Relaxed structures from a DFT study of interstitial Mn in InAs (F-43m)

They can include metastable forms and reference structures, such as a clean host or a free molecule. Learned potentials proposed many of the starting structures, and made any amorphous part.

A periodic cell (As27In27Mn, charge +3, atomic moments summing to 2.3 μB), relaxed in r2SCAN+rVV10:
55
Lattice="9.1235 0 -9.1235 0 9.1235 -9.1235 9.1235 9.1235 0" pbc="T T T"
As 10.671 10.666 -16.693
As 13.69 13.672 -16.734
As 16.714 16.714 -16.715
In 9.124 6.103 -15.183
In 12.147 9.105 -15.186
In 15.194 12.175 -15.201
As 10.638 7.593 -13.668
As 13.704 10.605 -13.707
As 16.734 13.665 -13.697
As 13.673 16.709 -13.663
As 7.616 10.666 -13.64
As 10.709 13.711 -13.596
In 9.129 3.063 -12.152
In 6.209 6.098 -12.159
In 12.154 6.087 -12.154
In 9.12 9.106 -12.161
In 12.149 11.989 -12.159
Mn 12.152 15.289 -12.155
In 15.187 9.109 -12.147
As 16.7 10.659 -10.665
As 13.563 13.742 -10.748
As 10.638 4.563 -10.64
As 7.608 7.621 -10.603
As 13.669 7.595 -10.641
As 10.602 10.604 -10.604
As 4.569 10.657 -10.616
As 7.574 13.671 -10.616
As 10.642 16.711 -10.638
In 6.093 3.063 -9.088
In 12.154 3.065 -9.13
In 9.13 6.08 -9.126
In 15.183 6.104 -9.124
In 6.081 9.146 -9.103
In 12.162 9.107 -9.121
In 9.109 12.174 -9.113
In 9.068 0.101 -9.046
In 3.023 6.099 -8.977
As 7.598 4.59 -7.587
As 4.58 7.621 -7.578
As 10.609 7.619 -7.605
As 7.593 10.655 -7.591
As 13.642 10.658 -7.608
As 10.611 13.665 -7.573
In 12.163 6.106 -6.187
In 6.135 0.1 -6.117
In 3.034 3.064 -6.055
In 9.106 3.064 -6.082
In 6.059 6.08 -6.057
In 9.104 9.139 -6.08
As 7.578 7.619 -4.575
As 10.611 10.659 -4.575
As 4.546 4.564 -4.545
In 3.027 0.127 -3.036
In 6.057 3.065 -3.032
In 8.996 6.105 -3.021

A periodic cell (As27In27Mn, charge +3, atomic moments summing to 3.9 μB), relaxed in r2SCAN+rVV10:
55
Lattice="9.1235 0 -9.1235 0 9.1235 -9.1235 9.1235 9.1235 0" pbc="T T T"
As 10.667 10.654 -16.705
As 13.696 13.669 -16.732
As 16.716 16.711 -16.717
In 9.122 6.102 -15.188
In 12.146 9.116 -15.181
In 15.195 12.174 -15.194
As 10.635 7.593 -13.671
As 13.694 10.618 -13.696
As 16.731 13.669 -13.698
As 13.668 16.719 -13.668
As 7.603 10.655 -13.641
As 10.665 13.7 -13.644
In 9.123 3.067 -12.154
In 6.194 6.1 -12.159
In 12.153 6.091 -12.153
In 9.124 9.116 -12.16
In 12.154 12.038 -12.152
In 15.184 9.116 -12.147
Mn 12.16 15.261 -12.148
As 16.705 10.653 -10.666
As 13.645 13.696 -10.664
As 10.637 4.561 -10.64
As 7.609 7.624 -10.608
As 13.67 7.594 -10.639
As 10.611 10.617 -10.612
As 4.577 10.664 -10.606
As 7.576 13.67 -10.614
As 10.64 16.72 -10.643
In 9.064 0.087 -9.059
In 6.108 3.032 -9.075
In 12.153 3.069 -9.123
In 9.128 6.085 -9.128
In 15.188 6.103 -9.122
In 6.085 9.146 -9.097
In 12.162 9.116 -9.124
In 9.114 12.176 -9.113
In 3.027 6.102 -8.991
As 7.592 4.594 -7.59
As 4.575 7.624 -7.573
As 10.608 7.623 -7.611
As 7.594 10.66 -7.591
As 13.642 10.652 -7.602
As 10.614 13.669 -7.577
In 12.161 6.102 -6.193
In 6.127 0.086 -6.122
In 9.083 3.034 -6.103
In 3.033 3.068 -6.06
In 6.055 6.085 -6.054
In 9.102 9.144 -6.082
As 7.574 7.622 -4.576
As 10.608 10.663 -4.577
As 4.544 4.562 -4.545
In 3.033 0.147 -3.03
In 6.061 3.069 -3.031
In 8.994 6.101 -3.025

A periodic cell (As27In27Mn, charge +1, atomic moments summing to 3.8 μB), relaxed in r2SCAN+rVV10:
55
Lattice="9.1235 0 -9.1235 0 9.1235 -9.1235 9.1235 9.1235 0" pbc="T T T"
As 10.652 10.668 -16.708
As 13.69 13.678 -16.731
As 16.718 16.729 -16.717
In 9.116 6.101 -15.193
In 12.14 9.118 -15.202
In 15.196 12.172 -15.196
As 10.631 7.607 -13.674
As 13.698 10.611 -13.7
As 7.603 10.671 -13.661
As 16.73 13.676 -13.691
As 13.669 16.726 -13.673
As 10.703 13.72 -13.6
In 6.16 6.092 -12.162
In 12.154 6.1 -12.152
In 9.103 9.122 -12.168
In 12.156 12.016 -12.154
Mn 12.152 15.221 -12.155
In 9.12 3.058 -12.146
In 15.203 9.123 -12.137
As 13.616 13.697 -10.696
As 10.638 4.573 -10.639
As 7.6 7.619 -10.617
As 13.675 7.608 -10.633
As 10.608 10.612 -10.61
As 4.566 10.662 -10.619
As 16.71 10.665 -10.643
As 7.572 13.676 -10.618
As 10.631 16.722 -10.648
In 9.09 0.062 -9.076
In 6.09 3.065 -9.092
In 12.151 3.058 -9.121
In 9.119 6.085 -9.12
In 15.195 6.104 -9.112
In 6.076 9.137 -9.107
In 12.171 9.124 -9.104
In 9.112 12.174 -9.112
In 3.023 6.094 -9.027
As 7.599 4.589 -7.586
As 4.566 7.617 -7.584
As 10.615 7.623 -7.605
As 7.592 10.655 -7.594
As 13.663 10.665 -7.596
As 10.619 13.677 -7.579
In 12.163 6.099 -6.166
In 6.112 0.062 -6.1
In 3.036 3.058 -6.062
In 9.119 3.071 -6.074
In 6.064 6.081 -6.066
In 9.107 9.136 -6.075
As 7.576 7.621 -4.57
As 10.615 10.664 -4.568
As 4.543 4.574 -4.545
In 3.03 0.099 -3.033
In 6.061 3.056 -3.037
In 9.011 6.094 -3.023

A periodic cell (As27In27Mn, charge -1, atomic moments summing to 3.7 μB), relaxed in r2SCAN+rVV10:
55
Lattice="9.1235 0 -9.1235 0 9.1235 -9.1235 9.1235 9.1235 0" pbc="T T T"
In 9.176 9.205 -18.194
In 12.226 12.238 -18.221
In 15.312 15.325 -18.23
As 13.834 13.7 -16.757
As 10.709 10.729 -16.663
As 16.811 16.792 -16.654
In 6.143 9.222 -15.164
In 9.146 12.239 -15.151
In 12.229 9.177 -15.147
Mn 12.795 12.958 -14.585
As 13.698 10.781 -13.671
As 16.887 13.686 -13.713
As 10.699 7.66 -13.638
As 7.66 10.7 -13.638
As 10.615 13.704 -13.551
As 13.83 16.912 -13.54
In 14.459 14.402 -12.899
In 12.202 6.111 -12.128
In 8.964 8.971 -12.123
In 15.238 9.213 -12.134
In 6.123 12.206 -12.126
In 12.045 12.132 -11.886
As 7.278 7.316 -10.968
As 10.673 4.616 -10.598
As 13.723 7.658 -10.619
As 10.527 10.477 -10.598
As 4.61 10.7 -10.589
As 16.773 10.714 -10.601
As 7.654 13.721 -10.598
As 10.713 16.793 -10.565
As 13.635 13.669 -10.482
In 8.981 6.191 -9.267
In 6.127 8.976 -9.281
In 12.158 9.109 -9.063
In 9.15 12.139 -9.096
In 6.1 3.068 -9.049
In 3.06 6.115 -9.007
As 7.648 10.484 -7.712
As 7.642 4.611 -7.583
As 10.608 7.544 -7.637
As 4.607 7.656 -7.558
As 13.697 10.638 -7.578
As 10.671 13.665 -7.571
In 6.373 12.143 -6.184
In 0.12 6.118 -6.052
In 6.117 6.109 -6.052
In 9.186 9.112 -6.087
In 3.086 3.049 -6.042
In 12.266 6.365 -5.991
As 10.671 10.644 -4.55
As 4.595 4.587 -4.53
As 7.625 7.657 -4.53
In 3.082 0.1 -2.984
In 0.082 3.073 -3.019
In 9.142 6.201 -2.944

A periodic cell (As27In27Mn, charge -3, atomic moments summing to 2.4 μB), relaxed in r2SCAN+rVV10:
55
Lattice="9.1235 0 -9.1235 0 9.1235 -9.1235 9.1235 9.1235 0" pbc="T T T"
In 15.201 15.177 -18.221
As 13.685 13.547 -16.799
As 16.736 16.689 -16.677
As 10.603 10.728 -16.65
In 12.171 9.323 -15.031
As 13.694 16.752 -14.063
As 16.889 13.454 -13.854
As 10.708 7.614 -13.667
As 7.765 10.793 -13.719
As 13.766 10.755 -13.555
As 10.838 13.564 -13.399
In 15.469 15.242 -12.603
Mn 12.76 15.003 -12.529
In 9.339 9.305 -12.185
In 6.083 12.065 -12.136
In 9.152 15.136 -12.095
In 12.123 17.824 -12.121
In 12.804 12.376 -11.598
As 7.778 7.634 -10.952
As 4.488 10.448 -10.77
As 10.66 4.481 -10.687
As 13.712 7.622 -10.615
As 10.8 10.787 -10.608
As 16.642 10.764 -10.612
As 7.58 13.604 -10.596
As 4.819 6.006 -10.379
As 10.396 16.753 -10.428
In 14.74 12.412 -9.501
In 5.791 8.563 -9.449
In 9.018 6.027 -9.276
In 3.051 12.018 -9.205
In 12.152 9.125 -9.054
In 9.029 11.976 -9.082
In 8.973 0.148 -9.028
In 2.775 6.167 -8.805
As 7.409 4.52 -7.812
As 7.406 10.302 -7.835
As 10.562 7.497 -7.695
As 13.731 10.686 -7.615
As 10.569 13.471 -7.499
As 4.426 7.674 -7.352
In 12.069 5.929 -6.225
In 9.04 9.05 -6.158
In 6.131 11.968 -6.214
In 6.245 0.153 -6.12
In 9.159 3.388 -6.144
In 6.042 6.025 -6.113
In 0.08 6.059 -6.069
In 12.166 11.985 -5.975
As 7.614 7.481 -4.555
As 4.56 4.479 -4.532
As 10.666 10.368 -4.533
In 6.169 9.107 -3.053
In 9.207 11.986 -3.069
In 3.087 6.065 -3.01

A periodic cell (As27In27Mn, charge +5), relaxed in r2SCAN+rVV10:
55
Lattice="9.1235 0 -9.1235 0 9.1235 -9.1235 9.1235 9.1235 0" pbc="T T T"
As 13.733 13.607 -16.782
As 10.701 10.655 -16.718
As 16.741 16.663 -16.74
As 10.666 7.565 -13.69
As 13.725 10.587 -13.736
As 16.773 13.614 -13.736
As 7.645 10.656 -13.649
As 10.803 13.804 -13.553
As 13.6 16.524 -13.611
In 6.319 6.106 -12.202
In 9.16 9.095 -12.202
In 12.194 11.956 -12.168
Mn 12.178 15.148 -12.185
As 13.561 13.79 -10.796
As 10.749 16.521 -10.752
As 10.671 4.543 -10.677
As 13.695 7.565 -10.67
As 16.718 10.648 -10.707
As 7.659 7.617 -10.614
As 4.604 10.614 -10.63
As 10.635 10.586 -10.63
As 7.583 13.609 -10.625
In 9.155 6.029 -9.163
In 12.208 9.087 -9.159
In 6.128 3.04 -9.099
In 6.125 9.13 -9.114
In 9.144 12.137 -9.136
In 9.045 0.124 -9.037
In 3.041 6.114 -8.905
As 10.61 7.611 -7.667
As 7.62 4.582 -7.616
As 4.628 7.625 -7.568
As 7.626 10.642 -7.618
As 13.654 10.641 -7.635
As 10.633 13.613 -7.582
In 12.216 6.112 -6.334
In 6.204 0.128 -6.184
In 3.071 3.022 -6.057
In 9.127 3.062 -6.108
In 6.078 6.03 -6.077
In 0.039 6.083 -6.076
In 3.024 9.095 -6.076
In 9.122 9.122 -6.122
In 6.103 12.131 -6.105
As 4.562 4.541 -4.564
As 7.572 7.62 -4.63
As 10.628 10.611 -4.603
In 6.059 3.03 -3.068
In 3.059 6.066 -3.056
In 3.054 0.1 -3.047
In 0.049 3.031 -3.041
In 8.898 6.124 -3.017
In 6.074 9.097 -3.034
In 3.039 3.029 -0.053
In 6.077 6.084 -0.035

A periodic cell (As27In27Mn, charge +5, atomic moments summing to 3.9 μB), relaxed in r2SCAN+rVV10:
55
Lattice="9.1235 0 -9.1235 0 9.1235 -9.1235 9.1235 9.1235 0" pbc="T T T"
As 10.681 10.636 -16.725
As 13.709 13.644 -16.75
As 16.73 16.685 -16.735
In 12.158 9.115 -15.194
As 10.646 7.579 -13.686
As 7.615 10.639 -13.659
As 13.705 10.604 -13.709
As 16.748 13.645 -13.713
As 10.681 13.691 -13.657
As 13.681 16.682 -13.681
In 6.229 6.087 -12.163
In 12.163 6.092 -12.165
In 9.14 9.121 -12.174
In 15.192 9.113 -12.164
In 12.17 12.043 -12.168
Mn 12.182 15.246 -12.161
As 10.65 4.544 -10.655
As 13.684 7.576 -10.651
As 16.723 10.629 -10.685
As 13.662 13.686 -10.681
As 10.66 16.68 -10.662
As 7.628 7.614 -10.621
As 4.593 10.641 -10.62
As 10.63 10.605 -10.628
As 7.587 13.645 -10.627
In 9.079 0.064 -9.071
In 6.134 3.011 -9.084
In 9.143 6.08 -9.142
In 6.102 9.142 -9.107
In 12.175 9.116 -9.139
In 9.128 12.169 -9.127
In 3.053 6.085 -8.989
As 7.606 4.584 -7.605
As 4.59 7.611 -7.583
As 10.625 7.606 -7.627
As 7.612 10.639 -7.602
As 13.658 10.632 -7.614
As 10.628 13.646 -7.589
In 12.172 6.087 -6.219
In 6.147 0.063 -6.137
In 9.096 3.022 -6.124
In 3.051 3.053 -6.07
In 0.016 6.09 -6.076
In 6.066 6.076 -6.066
In 9.117 9.133 -6.095
In 6.086 12.166 -6.087
As 4.554 4.546 -4.556
As 7.584 7.604 -4.588
As 10.626 10.636 -4.591
In 3.052 0.123 -3.041
In 0.021 3.052 -3.044
In 6.071 3.056 -3.049
In 8.996 6.085 -3.044
In 3.042 3.056 -0.021
In 6.075 6.089 -0.015

A periodic cell (As27In27Mn, charge -2, atomic moments summing to 3.1 μB), relaxed in r2SCAN+rVV10:
55
Lattice="9.1235 0 -9.1235 0 9.1235 -9.1235 9.1235 9.1235 0" pbc="T T T"
As 10.647 10.694 -16.666
As 13.684 13.638 -16.746
As 16.766 16.732 -16.723
In 6.195 9.211 -15.2
In 12.202 9.304 -15.02
As 16.854 13.538 -13.929
As 13.565 16.797 -13.864
As 10.71 7.62 -13.676
As 7.732 10.731 -13.695
As 13.769 10.766 -13.564
As 10.855 13.517 -13.438
In 15.457 15.231 -12.562
Mn 12.805 14.875 -12.266
In 9.342 9.272 -12.171
In 6.093 12.099 -12.151
In 9.149 15.127 -12.175
In 12.822 12.239 -11.482
As 7.783 7.622 -10.931
As 10.663 4.493 -10.688
As 4.55 10.517 -10.685
As 16.704 10.696 -10.65
As 13.699 7.635 -10.63
As 10.755 10.746 -10.572
As 7.587 13.646 -10.617
As 10.551 16.743 -10.617
As 5.005 5.789 -10.206
In 5.779 8.502 -9.444
In 14.844 12.235 -9.423
In 9.031 6.018 -9.257
In 3.064 12.092 -9.157
In 9.096 0.111 -9.113
In 15.199 6.09 -9.112
In 8.978 11.977 -9.101
In 12.135 9.105 -9.046
In 2.817 6.125 -8.905
As 7.352 10.324 -7.858
As 7.457 4.491 -7.765
As 10.55 7.498 -7.674
As 13.709 10.629 -7.567
As 10.546 13.51 -7.587
As 4.382 7.647 -7.375
In 8.975 9.043 -6.209
In 6.107 11.985 -6.228
In 9.15 3.265 -6.136
In 6.021 6.014 -6.137
In 12.037 5.975 -6.146
In 0.108 6.099 -6.122
In 12.143 12.063 -6.045
As 10.525 10.528 -4.652
As 7.59 7.475 -4.587
As 4.546 4.482 -4.548
In 6.155 9.102 -3.082
In 12.073 9.109 -3.087
In 9.132 12.109 -3.091
In 3.08 6.071 -3.024

A periodic cell (As27In27Mn, charge -2, atomic moments summing to 4.3 μB), relaxed in r2SCAN+rVV10:
55
Lattice="9.1235 0 -9.1235 0 9.1235 -9.1235 9.1235 9.1235 0" pbc="T T T"
In 9.218 9.241 -18.182
As 13.749 13.928 -16.756
As 16.827 16.824 -16.669
As 10.744 10.754 -16.632
In 6.12 9.18 -15.153
In 12.193 9.15 -15.086
In 9.17 12.276 -15.132
Mn 12.954 12.612 -14.7
As 16.89 13.673 -13.747
As 10.64 7.638 -13.609
As 7.655 10.696 -13.649
As 10.786 13.714 -13.635
As 13.794 16.828 -13.56
As 13.608 10.618 -13.447
In 14.43 14.288 -12.945
In 12.203 6.137 -12.106
In 8.914 8.961 -12.094
In 3.114 9.211 -12.105
In 15.312 9.166 -12.087
In 6.133 12.206 -12.114
In 9.224 15.267 -12.149
In 12.02 12.036 -11.854
As 7.226 7.307 -10.953
As 10.647 4.638 -10.593
As 13.745 7.666 -10.6
As 10.451 10.477 -10.555
As 4.6 10.736 -10.554
As 16.797 10.748 -10.585
As 7.702 13.737 -10.645
As 10.709 16.81 -10.585
As 13.601 13.651 -10.499
In 8.943 6.206 -9.277
In 6.141 9.006 -9.265
In 6.078 3.077 -9.052
In 12.231 3.203 -9.054
In 12.143 9.113 -9.079
In 9.14 12.185 -9.084
In 6.246 15.319 -9.148
In 3.077 6.151 -9.035
As 10.54 7.591 -7.658
As 7.642 10.546 -7.718
As 7.635 4.616 -7.584
As 13.691 10.63 -7.571
As 10.694 13.7 -7.578
As 4.606 7.689 -7.542
In 6.319 12.13 -6.197
In 0.096 6.117 -6.067
In 12.219 6.364 -6.095
In 9.161 9.167 -6.093
In 3.091 3.069 -6.042
In 6.127 6.138 -6.046
As 4.604 4.608 -4.517
As 7.671 7.658 -4.529
As 10.695 10.651 -4.542
In 0.087 3.097 -3.04

A periodic cell (As27In27Mn, atomic moments summing to 3.1 μB), relaxed in r2SCAN+rVV10:
55
Lattice="9.1235 0 -9.1235 0 9.1235 -9.1235 9.1235 9.1235 0" pbc="T T T"
As 10.647 10.662 -16.71
As 13.695 13.684 -16.728
As 16.716 16.738 -16.718
In 9.11 6.105 -15.196
In 12.148 9.122 -15.203
In 15.198 12.178 -15.193
As 10.632 7.61 -13.676
As 13.71 10.604 -13.701
As 7.6 10.666 -13.666
As 16.726 13.692 -13.686
As 13.676 16.741 -13.677
As 10.711 13.697 -13.593
In 9.112 3.057 -12.155
In 6.142 6.099 -12.162
In 9.104 9.126 -12.162
Mn 12.142 15.189 -12.163
In 12.155 6.102 -12.148
In 15.208 9.117 -12.144
In 12.157 11.997 -12.15
As 13.607 13.702 -10.704
As 10.636 4.571 -10.637
As 7.599 7.62 -10.617
As 13.678 7.611 -10.629
As 10.607 10.604 -10.595
As 4.569 10.665 -10.617
As 16.705 10.674 -10.646
As 7.578 13.683 -10.614
As 10.623 16.741 -10.644
In 9.08 0.059 -9.093
In 6.06 3.067 -9.122
In 12.155 3.056 -9.113
In 9.118 6.088 -9.11
In 15.194 6.099 -9.114
In 6.084 9.143 -9.101
In 12.165 9.117 -9.097
In 9.117 12.182 -9.11
In 3.017 6.103 -9.049
As 7.587 4.579 -7.597
As 4.565 7.617 -7.59
As 10.625 7.613 -7.589
As 7.603 10.659 -7.586
As 13.661 10.675 -7.601
As 10.622 13.697 -7.581
In 6.093 0.059 -6.108
In 3.028 3.06 -6.072
In 9.125 3.078 -6.067
In 6.068 6.084 -6.069
In 12.168 6.082 -6.147
In 9.115 9.136 -6.068
As 7.589 7.613 -4.564
As 10.626 10.669 -4.559
As 4.543 4.573 -4.546
In 3.037 0.086 -3.028
In 6.071 3.058 -3.034
In 9.027 6.08 -3.024

A periodic cell (As27In27Mn, charge +2, atomic moments summing to 4.5 μB), relaxed in r2SCAN+rVV10:
55
Lattice="9.1235 0 -9.1235 0 9.1235 -9.1235 9.1235 9.1235 0" pbc="T T T"
As 10.668 10.655 -16.709
As 13.695 13.676 -16.733
As 16.716 16.716 -16.717
In 9.123 6.099 -15.188
In 12.148 9.113 -15.179
In 15.197 12.173 -15.196
As 10.636 7.598 -13.67
As 13.694 10.627 -13.696
As 10.654 13.701 -13.656
As 16.732 13.675 -13.697
As 13.668 16.725 -13.668
As 7.599 10.656 -13.641
In 9.123 3.065 -12.153
In 6.192 6.096 -12.155
In 12.153 6.088 -12.152
In 9.126 9.114 -12.159
In 12.155 12.045 -12.153
Mn 12.156 15.242 -12.151
In 15.183 9.114 -12.147
As 16.709 10.655 -10.665
As 13.656 13.699 -10.655
As 10.637 4.567 -10.639
As 7.609 7.631 -10.607
As 13.671 7.599 -10.639
As 10.613 10.626 -10.614
As 4.575 10.668 -10.608
As 7.577 13.674 -10.614
As 10.639 16.724 -10.642
In 9.068 0.073 -9.065
In 6.114 3.017 -9.069
In 12.154 3.066 -9.124
In 9.129 6.083 -9.127
In 15.189 6.1 -9.122
In 6.083 9.143 -9.099
In 12.163 9.114 -9.126
In 9.112 12.17 -9.111
In 3.031 6.096 -8.994
As 7.592 4.601 -7.59
As 4.575 7.63 -7.574
As 10.608 7.631 -7.611
As 7.593 10.663 -7.591
As 13.642 10.655 -7.598
As 10.613 13.675 -7.578
In 12.157 6.099 -6.191
In 6.121 0.073 -6.117
In 9.076 3.018 -6.111
In 3.032 3.067 -6.059
In 6.056 6.083 -6.053
In 9.103 9.143 -6.08
As 7.574 7.629 -4.575
As 10.609 10.669 -4.575
As 4.544 4.569 -4.544
In 3.031 0.137 -3.03
In 6.06 3.066 -3.03
In 8.996 6.094 -3.03

A periodic cell (As27In27Mn, charge +2, atomic moments summing to 4.5 μB), relaxed in r2SCAN+rVV10:
55
Lattice="9.1235 0 -9.1235 0 9.1235 -9.1235 9.1235 9.1235 0" pbc="T T T"
As 16.765 16.748 -16.752
As 10.676 10.653 -16.735
As 13.719 13.689 -16.725
Mn 9.137 9.126 -15.264
As 10.659 7.621 -13.727
As 7.643 10.64 -13.72
As 13.741 10.684 -13.674
As 10.71 13.718 -13.674
As 16.735 13.677 -13.695
As 13.699 16.723 -13.695
In 6.115 6.1 -12.188
In 12.216 12.193 -12.163
In 9.154 9.139 -12.072
As 10.648 4.569 -10.681
As 13.711 7.631 -10.677
As 4.596 10.629 -10.674
As 10.697 10.674 -10.651
As 16.729 10.682 -10.688
As 7.656 13.692 -10.673
As 13.725 13.718 -10.656
As 10.694 16.725 -10.678
As 7.621 7.593 -10.65
In 6.11 3.071 -9.146
In 3.077 6.105 -9.138
In 9.163 6.101 -9.136
In 6.125 9.136 -9.137
In 12.178 9.118 -9.14
In 9.141 12.157 -9.14
As 13.69 10.673 -7.663
As 10.682 13.68 -7.657
As 7.622 4.589 -7.638
As 4.613 7.602 -7.631
As 10.671 7.608 -7.623
As 7.639 10.64 -7.625
In 9.167 3.182 -6.089
In 6.131 6.106 -6.098
In 12.188 6.104 -6.112
In 3.198 9.148 -6.089
In 9.154 9.126 -6.107
In 15.11 9.146 -6.114
In 6.128 12.156 -6.115
In 12.169 12.157 -6.118
In 9.148 15.097 -6.112
As 4.582 4.563 -4.63
As 7.641 7.614 -4.584
As 10.667 10.645 -4.596
In 3.06 0.019 -3.08
In 9.156 6.113 -3.067
In 6.131 9.126 -3.073
In 9.156 12.161 -3.087
In 6.067 3.099 -3.035
In 3.109 6.05 -3.041
In 9.166 9.163 -0.15
In 3.118 3.102 -0.076
In 6.07 6.053 -0.071

A periodic cell (As64In64Mn, charge +2, atomic moments summing to 4.5 μB), relaxed in r2SCAN+rVV10:
129
Lattice="-12.1647 0 12.1647 0 12.1647 12.1647 -12.1647 12.1647 0" pbc="T T T"
In -0.043 0.045 0.043
In -3.042 3.038 0.009
In -6.04 6.04 0.042
In -9.123 9.121 0.133
In -3.041 0.006 3.041
In -6.072 3.038 3.04
In -0.01 3.038 3.041
In -3.041 6.065 3.041
In -9.116 6.074 3.062
In -12.169 9.126 3.061
In -6.076 9.113 3.064
In -9.128 12.165 3.063
As -4.564 4.559 4.564
As -7.604 7.6 4.569
As -10.643 10.64 4.568
As -13.684 13.68 4.563
In -6.04 0.046 6.038
In -0.043 6.04 6.039
In -3.041 3.038 6.073
In -9.119 3.062 6.076
In -12.162 6.085 6.085
In -6.083 6.079 6.083
In -15.186 9.127 6.077
In -9.124 9.121 6.089
In -3.065 9.113 6.075
In -12.165 12.16 6.082
In -6.087 12.159 6.086
In -9.131 15.18 6.076
As -7.604 4.565 7.604
As -10.645 7.601 7.603
As -4.568 7.6 7.603
As -13.68 10.64 7.604
As -7.603 10.641 7.603
As -16.722 13.686 7.62
As -10.644 13.675 7.603
As -13.687 16.721 7.616
In -9.124 0.135 9.122
In -12.171 3.062 9.127
In -6.077 3.061 9.119
In -15.185 6.074 9.13
In -9.124 6.088 9.123
In -3.062 6.074 9.116
In -18.114 9.122 9.124
In -12.158 9.121 9.123
In -6.089 9.121 9.123
In -0.134 9.121 9.12
In -15.185 12.165 9.119
In -9.124 12.155 9.123
In -3.063 12.166 9.127
In -12.17 15.18 9.116
In -6.077 15.18 9.13
In -9.124 18.11 9.122
As -10.643 4.565 10.643
As -13.678 7.601 10.643
As -7.603 7.601 10.644
As -10.644 10.642 10.644
As -4.567 10.64 10.643
As -7.603 13.675 10.643
As -16.698 10.662 10.67
As -19.744 13.71 10.668
As -13.685 13.683 10.65
As -16.726 16.726 10.65
As -10.666 16.693 10.666
As -13.712 19.742 10.664
In -9.128 3.062 12.17
In -12.164 6.079 12.163
In -6.085 6.085 12.161
In -15.183 9.113 12.171
In -9.124 9.121 12.157
In -3.061 9.126 12.169
In -18.238 12.171 12.175
In -12.161 12.159 12.16
In -6.082 12.16 12.164
In -15.205 15.205 12.164
In -9.116 15.18 12.17
In -12.171 18.236 12.17
As -13.683 4.559 13.682
As -16.721 7.613 13.69
As -10.644 7.601 13.678
As -13.686 10.649 13.685
As -7.604 10.64 13.679
As -19.742 10.662 13.714
As -22.792 13.686 13.689
As -16.723 13.689 13.689
As -10.65 13.683 13.684
As -4.563 13.68 13.683
As -19.761 16.726 13.686
As -13.688 16.724 13.688
As -7.615 16.72 13.687
As -10.664 19.741 13.712
As -16.726 19.761 13.685
As -13.686 22.793 13.687
In -9.131 6.074 15.184
In -12.172 9.114 15.182
In -6.077 9.127 15.184
In -15.207 12.164 15.205
In -9.119 12.166 15.183
In -18.248 15.205 15.206
In -12.164 15.206 15.204
In -15.206 18.247 15.205
As -13.69 7.614 16.721
As -16.727 10.649 16.726
As -10.67 10.664 16.697
As -19.761 13.683 16.726
As -13.69 13.69 16.721
As -7.62 13.686 16.721
As -22.796 16.72 16.724
As -16.724 16.724 16.723
As -10.65 16.726 16.725
As -19.747 19.742 16.698
As -13.685 19.761 16.726
As -16.725 22.793 16.725
In -9.125 9.123 18.112
In -12.176 12.172 18.235
In -15.207 15.206 18.247
In -18.242 18.237 18.24
As -13.714 10.664 19.741
As -10.669 13.711 19.742
As -19.745 16.693 19.745
As -16.699 19.741 19.746
As -16.727 13.683 19.761
As -13.686 16.726 19.761
As -22.793 19.776 19.782
As -19.781 22.792 19.781
Mn -21.288 21.297 21.289
As -13.689 13.686 22.791
As -16.724 16.721 22.796
As -19.782 19.775 22.793
As -22.795 22.791 22.795

A periodic cell (As27In27Mn, charge +2, net moment 5 μB), relaxed in HSE06:
55
Lattice="9.1235 0 -9.1235 0 9.1235 -9.1235 9.1235 9.1235 0" pbc="T T T"
As 10.668 10.655 -16.709
As 13.695 13.676 -16.733
As 16.716 16.716 -16.717
In 9.123 6.099 -15.188
In 12.148 9.113 -15.179
In 15.197 12.173 -15.196
As 10.636 7.598 -13.67
As 13.694 10.627 -13.696
As 10.654 13.701 -13.656
As 16.732 13.675 -13.697
As 13.668 16.725 -13.668
As 7.599 10.656 -13.641
In 9.123 3.065 -12.153
In 6.192 6.096 -12.155
In 12.153 6.088 -12.152
In 9.126 9.114 -12.159
In 12.155 12.045 -12.153
Mn 12.156 15.242 -12.151
In 15.183 9.114 -12.147
As 16.709 10.655 -10.665
As 13.656 13.699 -10.655
As 10.637 4.567 -10.639
As 7.609 7.631 -10.607
As 13.671 7.599 -10.639
As 10.613 10.626 -10.614
As 4.575 10.668 -10.608
As 7.577 13.674 -10.614
As 10.639 16.724 -10.642
In 9.068 0.073 -9.065
In 6.114 3.017 -9.069
In 12.154 3.066 -9.124
In 9.129 6.083 -9.127
In 15.189 6.1 -9.122
In 6.083 9.143 -9.099
In 12.163 9.114 -9.126
In 9.112 12.17 -9.111
In 3.031 6.096 -8.994
As 7.592 4.601 -7.59
As 4.575 7.63 -7.574
As 10.608 7.631 -7.611
As 7.593 10.663 -7.591
As 13.642 10.655 -7.598
As 10.613 13.675 -7.578
In 12.157 6.099 -6.191
In 6.121 0.073 -6.117
In 9.076 3.018 -6.111
In 3.032 3.067 -6.059
In 6.056 6.083 -6.053
In 9.103 9.143 -6.08
As 7.574 7.629 -4.575
As 10.609 10.669 -4.575
As 4.544 4.569 -4.544
In 3.031 0.137 -3.03
In 6.06 3.066 -3.03
In 8.996 6.094 -3.03
